Crystal record: Ca2AsBr (P-6m2)

Ca2AsBr was derived from Cd2AsBr (P3m1; itself made from CdSe by substitution) by replacing Cd by Ca.

How was it computed?
We optimised the atoms and lattice with plane-wave PBEsol in VASP, keeping the symmetry. We then ran r2SCAN (GPAW) on the result. For comparison we relaxed it with the machine-learned potential PET-OMat-S and PBE (GPAW).

Computing times, on virtual CPUs of a shared server
Method | k-points | One run
PBEsol (VASP) | 10×10×6 | not given
PBE (GPAW) | 10×10×6 | 1.7 min on 2 CPUs
r2SCAN (GPAW) | 10×10×6 | 3.3 min on 2 CPUs
PET-OMat-S | n/a | under 1 s on 1 CPU
One run is the wall time to compute the 4-atom cell from scratch, at fixed geometry with those k-points, plus any analysis of its bands, orbitals and charges, which differs between methods.

The cell's proportions changed by 40% as it relaxed. The formation energy's elemental references include the Br2 molecule.

Where are the atoms?
The crystal is hexagonal (P-6m2). Its primitive cell in fractional coordinates:
a, b, c = 5.066, 5.066, 5.791 Å; α, β, γ = 90°, 90°, 120°
As 0.6667 0.3333 0.4379
Br 0 0 0.9379
Ca 0 0 0.4379
Ca 0.6667 0.3333 0.9379

What does the calculation predict?
Property | Method and value
Band gap (eV) | PBEsol gives 1.15, r2SCAN gives 1.61, PBE gives 1.17
Formation energy (eV/atom) | PBEsol gives −1.421, PET-OMat-S gives −1.430, PBE gives −1.411
Volume per atom (Å³) | PBEsol gives 32.17, PET-OMat-S gives 33.55, PBE gives 33.70
Bulk modulus (GPa) | PET-OMat-S gives 31
Harmonic-mean electron mass (m_e) | PBEsol gives 0.253
Harmonic-mean hole mass (m_e) | PBEsol gives 0.80
Shear modulus (GPa) | PET-OMat-S gives 8
Highest TO phonon at Γ (cm⁻¹) | PBEsol gives 212, PET-OMat-S gives 205

In PBEsol the gap is indirect; the valence edge is mainly As p; the conduction edge is mainly Ca s, Br s and As s.

What is known of its stability?
At 0 K, PBEsol finds no imaginary vibration at the zone centre, though PET-OMat-S finds a vibration that is very soft or unstable.